As4Ga3AlN8 (P-4)

As4Ga3AlN8 was modelled from In4Ga3AlN8 (P-4; itself made from Ga3AlN4 by substitution) by replacing In by As.

How was it computed?
PBE: plane-wave DFT (VASP), gave the structure
PET-MAD-S 1.6: machine-learned potential, relaxed for itself

Computing times, on virtual CPUs of a shared server
Method | k-points | One run
PBE (VASP) | 6×6×3 | 4 min on 1 CPU
PET-MAD-S 1.6 | n/a | under 1 s on 1 CPU
One run is the wall time to compute the 16-atom cell from scratch, at fixed geometry with those k-points, plus any analysis of its bands, orbitals and charges, which differs between methods.

The cell's proportions changed by 22% as it relaxed. A machine-learned potential finds that this structure, once disturbed, distorts and gains at least 126 meV per atom. The density of states is a broadened average over interpolated bands, and can be 20% or more from the value at the Fermi level itself.

Where are the atoms?
Tetragonal, P-4 (No. 81), with a = 4.388 Å, c = 10.712 Å
N 4h (0.254, 0.234, 0.6050), 4h (0.239, 0.265, 0.1862)
Al 1b (0, 0, 1/2)
Ga 2g (1/2, 0, 0.2754), 1d (1/2, 1/2, 1/2)
As 1a (0, 0, 0), 2g (0, 1/2, 0.2782), 1c (1/2, 1/2, 0)

What is known of its stability?
At 0 K, PET-MAD-S 1.6 finds it unstable, with imaginary vibration at the zone centre (down to 241i cm⁻¹). In PBE it is unstable against its elements.

What does the calculation predict?
Property | PBE | PET-MAD-S 1.6
Formation energy (eV/atom) | 0.151 | 0.051
Volume per atom (Å³) | 12.89 | 12.40
Density of states within 0.4 eV of E_F (states/eV per atom) | 0.08 | n/a

It has no band gap in PBE.